Monoclinic Ca5MgTeS5 from first principles

Ca5MgTeS5 was modelled from Ca5MgS6 (C2/m) by replacing 16.7% of the S by Te in an ordered pattern.

Structure relaxed by r2SCAN in the program VASP. Also run on that structure: the hybrid HSE06 (VASP). Relaxed separately: PBEsol (VASP).

Computing times, on virtual CPUs of a shared Intel Xeon server
Method | k-points | One run
r2SCAN (VASP) | 4×4×4 | 4.2 min on 2 CPUs
PBEsol (VASP) | 4×4×4 | 3.3 min on 1 CPU
PBE0 (VASP) | 3×3×2 | 3.1 min on 16 CPUs
HSE06 (VASP) | 3×3×3 | 5.6 min on 16 CPUs
One run is the wall time to compute the 12-atom cell from scratch, at fixed geometry with those k-points, plus any analysis of its bands, orbitals and charges, which differs between methods. Semilocal runs correct the energies, forces and stresses of HSE06 (VASP) for a coarse k-mesh, and a single run's time leaves them out.

Spin-orbit coupling is left out of the properties listed below, though the crystal holds Te. The formation energy's elemental references include the S8 molecule. The HSE06 k-mesh is coarse, which can put its gap about 0.05 eV off.

Property | r2SCAN | HSE06 | PBEsol
Band gap (eV) | 2.52 | 3.07 | 1.89
Formation energy (eV/atom) | −2.172 | n/a | −1.936
Volume per atom (Å³) | 23.77 | n/a | 22.98
Harmonic-mean hole mass (m_e) | 0.54 | 0.51 | 0.48

In r2SCAN the gap is indirect; the valence edge is mainly S p and Te p; the conduction edge is mainly Ca d.

At 0 K, the machine-learned potential SevenNet-l3i5 finds no imaginary vibration at the zone centre. Its r2SCAN energy of mixing from Ca5MgS6 and Ca5MgTe6 in the C2/m structure is +40 meV/atom.

{"space_group": "Cm (No. 8)", "abc_angstrom": [7.028, 12.237, 7.007], "angles": [90, 108.82, 90], "sites": [["Mg", "2a", 0.4728, 0, 0.502], ["Te", "2a", 0.7392, 0, 0.2637], ["S", "2a", 0.2617, 0, 0.7396], ["S", "4b", 0.2557, 0.1613, 0.2552], ["S", "4b", 0.2474, 0.3386, 0.7488], ["Ca", "2a", 0.0113, 0, 0.9904], ["Ca", "4b", 0.4911, 0.1756, 0.9914], ["Ca", "4b", 0.0133, 0.1764, 0.5068]]}